Trigonal B6AlSb7 from first principles

This crystal was derived from Ga6AlSb7 (R3; itself made from GaSb by substitution) by replacing Ga by B.

How was it computed?
The geometry is from PBE (Quantum ESPRESSO, 80 Ry cutoff) under symmetry constraints. Single-point runs followed with the hybrid HSE06 (VASP). Values from the machine-learned potential SevenNet-l3i5 follow a separate relaxation.

Computing times, on virtual CPUs of a shared server
Method | k-points | One run
PBE (Quantum ESPRESSO) | 4×4×4 | 2.2 min on 6 CPUs
r2SCAN (VASP) | 4×4×4 | not given
HSE06 (VASP) | 2×2×2 | not given
SevenNet-l3i5 | n/a | 1 s on 1 CPU
One run is the wall time to compute the 14-atom cell from scratch, at fixed geometry with those k-points, plus any analysis of its bands, orbitals and charges, which differs between methods.

Where are the atoms?
The crystal is trigonal (R3). Its primitive cell in extended XYZ format, in Å:
14
Lattice="5.0575 2.92 3.1281 -5.0575 2.92 3.1281 0 -5.8399 3.1281" pbc="T T T"
Al 0 0 8.043
B -0.747 -2.071 1.861
B -2.177 -0.387 4.846
B 1.423 -1.692 4.846
B -1.42 1.682 1.861
B 2.167 0.388 1.861
B 0.754 2.078 4.846
Sb -0.754 -2.093 4.166
Sb -2.375 -0.486 7.14
Sb 1.609 -1.814 7.14
Sb 0 0 1.26
Sb -1.436 1.7 4.166
Sb 2.19 0.394 4.166
Sb 0.766 2.3 7.14

What is known of its stability?
At 0 K, SevenNet-l3i5 finds no imaginary vibration at the zone centre. In PBE it is unstable against its elements.

What does the calculation predict?
Property | Method and value
Band gap (eV) | PBE gives 0.76, HSE06 gives 1.30
Formation energy (eV/atom) | PBE gives 0.366, SevenNet-l3i5 gives 0.343
Volume per atom (Å³) | PBE gives 19.80, SevenNet-l3i5 gives 19.97
Bulk modulus (GPa) | SevenNet-l3i5 gives 75
Harmonic-mean electron mass (m_e) | PBE gives 0.351

In PBE the gap is indirect; the valence edge is mainly B p and Sb p.